Relaxed structures: HgGaBr4

Hydrostatic pressure was applied to HgGaBr4. The atoms and the lattice relaxed at each pressure.

HgGaBr4 (P-1), relaxed in optB88-vdW (CP2K):
{"group": "P-1", "cell": {"a": 6.728, "b": 6.781, "c": 9.928, "alpha": 83.19, "beta": 74.37, "gamma": 61.11}, "sites": [["Br", "2i", 0.1126, 0.8252, 0.6693], ["Br", "2i", 0.2282, 0.4959, 0.3371], ["Br", "2i", 0.3313, 0.8277, 0.0039], ["Br", "2i", 0.4379, 0.1626, 0.6743], ["Ga", "2i", 0.4026, 0.8333, 0.7587], ["Hg", "2i", 0.0157, 0.5069, 0.1295]]}

HgGaBr4 (P-1), at 1.5 GPa, relaxed in r2SCAN+D3(BJ) (our DFT code):
{"group": "P-1", "cell": {"a": 6.518, "b": 6.522, "c": 9.558, "alpha": 83.2, "beta": 74.71, "gamma": 61.2}, "sites": [["Br", "2i", 0.0954, 0.8377, 0.666], ["Br", "2i", 0.2377, 0.4892, 0.338], ["Br", "2i", 0.3283, 0.8339, 0.0033], ["Br", "2i", 0.4292, 0.1794, 0.672], ["Ga", "2i", 0.3873, 0.8492, 0.7532], ["Hg", "2i", 0.0562, 0.4972, 0.1194]]}

HgGaBr4 (P-1), at 1.5 GPa, relaxed in rVV10 (our DFT code):
{"group": "P-1", "cell": {"a": 6.536, "b": 6.546, "c": 9.607, "alpha": 83.13, "beta": 74.19, "gamma": 61.59}, "sites": [["Br", "2i", 0.0833, 0.8461, 0.6653], ["Br", "2i", 0.2395, 0.4931, 0.3447], ["Br", "2i", 0.3283, 0.8338, 0.0054], ["Br", "2i", 0.4339, 0.183, 0.6702], ["Ga", "2i", 0.385, 0.8501, 0.7514], ["Hg", "2i", 0.0581, 0.4999, 0.1205]]}

HgGaBr4 (P-1), at 1.5 GPa, relaxed in HSE06+D3(BJ) (our DFT code):
{"group": "P-1", "cell": {"a": 6.465, "b": 6.478, "c": 9.471, "alpha": 83.17, "beta": 74.58, "gamma": 61.3}, "sites": [["Br", "2i", 0.0925, 0.8396, 0.665], ["Br", "2i", 0.2372, 0.4906, 0.3393], ["Br", "2i", 0.3284, 0.8335, 0.0046], ["Br", "2i", 0.4308, 0.1803, 0.671], ["Ga", "2i", 0.3872, 0.849, 0.7529], ["Hg", "2i", 0.0538, 0.4967, 0.1213]]}

HgGaBr4 (P-1), at 3 GPa, relaxed in r2SCAN+D3(BJ) (our DFT code):
{"group": "P-1", "cell": {"a": 6.383, "b": 6.416, "c": 9.42, "alpha": 74.38, "beta": 83.09, "gamma": 61.1}, "sites": [["Br", "2i", 0.1568, 0.9124, 0.3352], ["Br", "2i", 0.1643, 0.6719, 0.9953], ["Br", "2i", 0.183, 0.4341, 0.6686], ["Br", "2i", 0.4964, 0.2349, 0.3424], ["Ga", "2i", 0.1513, 0.6125, 0.249], ["Hg", "2i", 0.4984, 0.058, 0.1198]]}

HgGaBr4 (P-1), at 3 GPa, relaxed in rVV10 (our DFT code):
{"group": "P-1", "cell": {"a": 6.418, "b": 6.447, "c": 9.484, "alpha": 73.89, "beta": 83.01, "gamma": 61.42}, "sites": [["Br", "2i", 0.1498, 0.9232, 0.3355], ["Br", "2i", 0.1638, 0.672, 0.9934], ["Br", "2i", 0.1868, 0.4372, 0.6673], ["Br", "2i", 0.499, 0.2365, 0.3483], ["Ga", "2i", 0.1501, 0.6154, 0.2506], ["Hg", "2i", 0.4995, 0.938, 0.8802]]}

HgGaBr4 (P-1), at 3 GPa, relaxed in HSE06+D3(BJ) (our DFT code):
{"group": "P-1", "cell": {"a": 6.344, "b": 6.36, "c": 9.339, "alpha": 74.22, "beta": 83.06, "gamma": 61.21}, "sites": [["Br", "2i", 0.1556, 0.9157, 0.3359], ["Br", "2i", 0.1647, 0.6716, 0.9941], ["Br", "2i", 0.1835, 0.4351, 0.6675], ["Br", "2i", 0.4983, 0.2345, 0.3435], ["Ga", "2i", 0.1518, 0.613, 0.2493], ["Hg", "2i", 0.4982, 0.0566, 0.1212]]}

HgGaBr4 (P-1), at 4.5 GPa, relaxed in r2SCAN+D3(BJ) (our DFT code):
{"group": "P-1", "cell": {"a": 6.283, "b": 6.339, "c": 9.319, "alpha": 74.1, "beta": 82.96, "gamma": 61.01}, "sites": [["Br", "2i", 0.1537, 0.9178, 0.3359], ["Br", "2i", 0.1628, 0.6722, 0.994], ["Br", "2i", 0.1858, 0.4367, 0.6662], ["Br", "2i", 0.4989, 0.7672, 0.6546], ["Ga", "2i", 0.1516, 0.613, 0.2502], ["Hg", "2i", 0.4994, 0.0601, 0.1196]]}

HgGaBr4 (P-1), at 4.5 GPa, relaxed in rVV10 (our DFT code):
{"group": "P-1", "cell": {"a": 6.322, "b": 6.377, "c": 9.389, "alpha": 73.63, "beta": 82.85, "gamma": 61.26}, "sites": [["Br", "2i", 0.1476, 0.9277, 0.3361], ["Br", "2i", 0.1618, 0.6723, 0.9921], ["Br", "2i", 0.1897, 0.439, 0.6652], ["Br", "2i", 0.4969, 0.7659, 0.6492], ["Ga", "2i", 0.1502, 0.616, 0.2517], ["Hg", "2i", 0.4987, 0.9348, 0.881]]}

HgGaBr4 (P-1), at 4.5 GPa, relaxed in HSE06+D3(BJ) (our DFT code):
{"group": "P-1", "cell": {"a": 6.245, "b": 6.284, "c": 9.242, "alpha": 73.92, "beta": 82.9, "gamma": 61.1}, "sites": [["Br", "2i", 0.1526, 0.9212, 0.3364], ["Br", "2i", 0.1632, 0.6718, 0.9929], ["Br", "2i", 0.1865, 0.4374, 0.665], ["Br", "2i", 0.4971, 0.7676, 0.6537], ["Ga", "2i", 0.152, 0.6136, 0.2505], ["Hg", "2i", 0.4993, 0.0592, 0.1208]]}

HgGaBr4 (P-1), at 6 GPa, relaxed in r2SCAN+D3(BJ) (our DFT code):
{"group": "P-1", "cell": {"a": 6.206, "b": 6.275, "c": 9.237, "alpha": 73.85, "beta": 82.81, "gamma": 60.9}, "sites": [["Br", "2i", 0.152, 0.922, 0.3363], ["Br", "2i", 0.1615, 0.6725, 0.9928], ["Br", "2i", 0.1877, 0.4384, 0.6644], ["Br", "2i", 0.4952, 0.769, 0.6523], ["Ga", "2i", 0.1521, 0.6137, 0.2509], ["Hg", "2i", 0.4993, 0.938, 0.8808]]}

HgGaBr4 (P-1), at 6 GPa, relaxed in rVV10 (our DFT code):
{"group": "P-1", "cell": {"a": 6.248, "b": 6.317, "c": 9.313, "alpha": 73.41, "beta": 82.68, "gamma": 61.09}, "sites": [["Br", "2i", 0.1469, 0.9312, 0.3363], ["Br", "2i", 0.16, 0.6726, 0.9911], ["Br", "2i", 0.1914, 0.4402, 0.6634], ["Br", "2i", 0.4933, 0.7679, 0.6474], ["Ga", "2i", 0.1509, 0.6165, 0.2525], ["Hg", "2i", 0.497, 0.9327, 0.8818]]}

HgGaBr4 (P-1), at 6 GPa, relaxed in HSE06+D3(BJ) (our DFT code):
{"group": "P-1", "cell": {"a": 6.167, "b": 6.222, "c": 9.164, "alpha": 73.64, "beta": 82.7, "gamma": 60.96}, "sites": [["Br", "2i", 0.151, 0.9252, 0.3368], ["Br", "2i", 0.1618, 0.672, 0.9917], ["Br", "2i", 0.1887, 0.439, 0.6631], ["Br", "2i", 0.4933, 0.7695, 0.6515], ["Ga", "2i", 0.1524, 0.6142, 0.2513], ["Hg", "2i", 0.4993, 0.9387, 0.8797]]}

HgGaBr4 (P-1), at 6 GPa, relaxed in optB88-vdW (CP2K):
{"group": "P-1", "cell": {"a": 6.273, "b": 6.31, "c": 9.362, "alpha": 73.09, "beta": 82.31, "gamma": 61.01}, "sites": [["Br", "2i", 0.1502, 0.9295, 0.335], ["Br", "2i", 0.1625, 0.6706, 0.9911], ["Br", "2i", 0.1856, 0.44, 0.663], ["Br", "2i", 0.4891, 0.7692, 0.6476], ["Ga", "2i", 0.1578, 0.6135, 0.251], ["Hg", "2i", 0.4906, 0.9411, 0.8801]]}
